Relaxed structures: MgZn4S4Se

Biaxial strain was applied to MgZn4S4Se in the (0001) plane. Positive strain is tensile. Indices refer to the conventional cell of the ordered crystal (R3m). The atoms and the rest of the lattice relaxed, so that the only stress is the imposed one.

MgZn4S4Se (R3m), relaxed in r2SCAN (our DFT code):
{"group": "R3m", "cell": {"a": 3.885, "c": 47.736}, "sites": [["Mg", "3a", 0, 0, 0.4656], ["S", "3a", 0, 0, 0.0495], ["S", "3a", 0, 0, 0.3184], ["S", "3a", 0, 0, 0.5171], ["S", "3a", 0, 0, 0.7807], ["Se", "3a", 0, 0, 0.9174], ["Zn", "3a", 0, 0, 0.0006], ["Zn", "3a", 0, 0, 0.2696], ["Zn", "3a", 0, 0, 0.7317], ["Zn", "3a", 0, 0, 0.8661]]}

MgZn4S4Se (R3m), relaxed in SOGGA (VASP):
{"group": "R3m", "cell": {"a": 3.852, "c": 47.391}, "sites": [["Mg", "3a", 0, 0, 0.4657], ["S", "3a", 0, 0, 0.0494], ["S", "3a", 0, 0, 0.3185], ["S", "3a", 0, 0, 0.5174], ["S", "3a", 0, 0, 0.7803], ["Se", "3a", 0, 0, 0.9175], ["Zn", "3a", 0, 0, 0.0005], ["Zn", "3a", 0, 0, 0.2698], ["Zn", "3a", 0, 0, 0.7314], ["Zn", "3a", 0, 0, 0.8662]]}

MgZn4S4Se (R3m), +1% biaxial strain in the (0001) plane, relaxed in r2SCAN (our DFT code):
{"group": "R3m", "cell": {"a": 3.924, "c": 47.435}, "sites": [["Mg", "3a", 0, 0, 0.5346], ["S", "3a", 0, 0, 0.2191], ["S", "3a", 0, 0, 0.4828], ["S", "3a", 0, 0, 0.6814], ["S", "3a", 0, 0, 0.9503], ["Se", "3a", 0, 0, 0.0824], ["Zn", "3a", 0, 0, 0.1341], ["Zn", "3a", 0, 0, 0.2684], ["Zn", "3a", 0, 0, 0.7306], ["Zn", "3a", 0, 0, 0.9996]]}

MgZn4S4Se (R3m), +1% biaxial strain in the (0001) plane, relaxed in PBEsol (our DFT code):
{"group": "R3m", "cell": {"a": 3.902, "c": 47.205}, "sites": [["Mg", "3a", 0, 0, 0.5345], ["S", "3a", 0, 0, 0.2194], ["S", "3a", 0, 0, 0.4825], ["S", "3a", 0, 0, 0.6813], ["S", "3a", 0, 0, 0.9504], ["Se", "3a", 0, 0, 0.0824], ["Zn", "3a", 0, 0, 0.134], ["Zn", "3a", 0, 0, 0.2686], ["Zn", "3a", 0, 0, 0.7305], ["Zn", "3a", 0, 0, 0.9997]]}

MgZn4S4Se (R3m), +1% biaxial strain in the (0001) plane, relaxed in SOGGA (VASP):
{"group": "R3m", "cell": {"a": 3.89, "c": 47.06}, "sites": [["Mg", "3a", 0, 0, 0.5345], ["S", "3a", 0, 0, 0.2194], ["S", "3a", 0, 0, 0.4824], ["S", "3a", 0, 0, 0.6813], ["S", "3a", 0, 0, 0.9504], ["Se", "3a", 0, 0, 0.0824], ["Zn", "3a", 0, 0, 0.1341], ["Zn", "3a", 0, 0, 0.2687], ["Zn", "3a", 0, 0, 0.7305], ["Zn", "3a", 0, 0, 0.9997]]}

MgZn4S4Se (R3m), +2% biaxial strain in the (0001) plane, relaxed in r2SCAN (our DFT code):
{"group": "R3m", "cell": {"a": 3.963, "c": 47.14}, "sites": [["Mg", "3a", 0, 0, 0.4652], ["S", "3a", 0, 0, 0.0499], ["S", "3a", 0, 0, 0.3188], ["S", "3a", 0, 0, 0.5174], ["S", "3a", 0, 0, 0.7811], ["Se", "3a", 0, 0, 0.9177], ["Zn", "3a", 0, 0, 0.0002], ["Zn", "3a", 0, 0, 0.2691], ["Zn", "3a", 0, 0, 0.7315], ["Zn", "3a", 0, 0, 0.8657]]}

MgZn4S4Se (R3m), +2% biaxial strain in the (0001) plane, relaxed in PBEsol (our DFT code):
{"group": "R3m", "cell": {"a": 3.94, "c": 46.898}, "sites": [["Mg", "3a", 0, 0, 0.5347], ["S", "3a", 0, 0, 0.2191], ["S", "3a", 0, 0, 0.4823], ["S", "3a", 0, 0, 0.6812], ["S", "3a", 0, 0, 0.9502], ["Se", "3a", 0, 0, 0.0822], ["Zn", "3a", 0, 0, 0.1343], ["Zn", "3a", 0, 0, 0.2687], ["Zn", "3a", 0, 0, 0.7308], ["Zn", "3a", 0, 0, 0.9998]]}

MgZn4S4Se (R3m), +2% biaxial strain in the (0001) plane, relaxed in SOGGA (VASP):
{"group": "R3m", "cell": {"a": 3.929, "c": 46.733}, "sites": [["Mg", "3a", 0, 0, 0.5347], ["S", "3a", 0, 0, 0.2192], ["S", "3a", 0, 0, 0.4823], ["S", "3a", 0, 0, 0.6811], ["S", "3a", 0, 0, 0.9502], ["Se", "3a", 0, 0, 0.0822], ["Zn", "3a", 0, 0, 0.1343], ["Zn", "3a", 0, 0, 0.2688], ["Zn", "3a", 0, 0, 0.7307], ["Zn", "3a", 0, 0, 0.9999]]}

MgZn4S4Se (R3m), +3% biaxial strain in the (0001) plane, relaxed in r2SCAN (our DFT code):
{"group": "R3m", "cell": {"a": 4.002, "c": 46.852}, "sites": [["Mg", "3a", 0, 0, 0.535], ["S", "3a", 0, 0, 0.2186], ["S", "3a", 0, 0, 0.4825], ["S", "3a", 0, 0, 0.6811], ["S", "3a", 0, 0, 0.9499], ["Se", "3a", 0, 0, 0.0821], ["Zn", "3a", 0, 0, 0.1345], ["Zn", "3a", 0, 0, 0.2686], ["Zn", "3a", 0, 0, 0.7311], ["Zn", "3a", 0, 0, 0.9999]]}

MgZn4S4Se (R3m), +3% biaxial strain in the (0001) plane, relaxed in PBEsol (our DFT code):
{"group": "R3m", "cell": {"a": 3.979, "c": 46.595}, "sites": [["Mg", "3a", 0, 0, 0.5349], ["S", "3a", 0, 0, 0.2189], ["S", "3a", 0, 0, 0.4822], ["S", "3a", 0, 0, 0.681], ["S", "3a", 0, 0, 0.95], ["Se", "3a", 0, 0, 0.082], ["Zn", "3a", 0, 0, 0.1345], ["Zn", "3a", 0, 0, 0.2688], ["Zn", "3a", 0, 0, 0.731], ["Zn", "3a", 0, 0, 0]]}

MgZn4S4Se (R3m), +3% biaxial strain in the (0001) plane, relaxed in SOGGA (VASP):
{"group": "R3m", "cell": {"a": 3.967, "c": 46.411}, "sites": [["Mg", "3a", 0, 0, 0.5349], ["S", "3a", 0, 0, 0.2189], ["S", "3a", 0, 0, 0.4821], ["S", "3a", 0, 0, 0.6809], ["S", "3a", 0, 0, 0.95], ["Se", "3a", 0, 0, 0.082], ["Zn", "3a", 0, 0, 0], ["Zn", "3a", 0, 0, 0.1346], ["Zn", "3a", 0, 0, 0.2689], ["Zn", "3a", 0, 0, 0.7309]]}

MgZn4S4Se (R3m), +3% biaxial strain in the (0001) plane, other dimensions held, relaxed in r2SCAN (our DFT code):
{"group": "R3m", "cell": {"a": 4.002, "c": 47.738}, "sites": [["Mg", "3a", 0, 0, 0.5348], ["S", "3a", 0, 0, 0.219], ["S", "3a", 0, 0, 0.4827], ["S", "3a", 0, 0, 0.6813], ["S", "3a", 0, 0, 0.9502], ["Se", "3a", 0, 0, 0.0822], ["Zn", "3a", 0, 0, 0.1342], ["Zn", "3a", 0, 0, 0.2685], ["Zn", "3a", 0, 0, 0.7308], ["Zn", "3a", 0, 0, 0.9997]]}

MgZn4S4Se (R3m), +3% biaxial strain in the (0001) plane, other dimensions held, relaxed in PBEsol (our DFT code):
{"group": "R3m", "cell": {"a": 3.979, "c": 47.521}, "sites": [["Mg", "3a", 0, 0, 0.5348], ["S", "3a", 0, 0, 0.2193], ["S", "3a", 0, 0, 0.4824], ["S", "3a", 0, 0, 0.6813], ["S", "3a", 0, 0, 0.9503], ["Se", "3a", 0, 0, 0.0821], ["Zn", "3a", 0, 0, 0.1341], ["Zn", "3a", 0, 0, 0.2687], ["Zn", "3a", 0, 0, 0.7307], ["Zn", "3a", 0, 0, 0.9997]]}

MgZn4S4Se (R3m), +3% biaxial strain in the (0001) plane, other dimensions held, relaxed in SOGGA (VASP):
{"group": "R3m", "cell": {"a": 3.967, "c": 47.391}, "sites": [["Mg", "3a", 0, 0, 0.5347], ["S", "3a", 0, 0, 0.2193], ["S", "3a", 0, 0, 0.4823], ["S", "3a", 0, 0, 0.6812], ["S", "3a", 0, 0, 0.9503], ["Se", "3a", 0, 0, 0.0821], ["Zn", "3a", 0, 0, 0.1341], ["Zn", "3a", 0, 0, 0.2687], ["Zn", "3a", 0, 0, 0.7306], ["Zn", "3a", 0, 0, 0.9998]]}
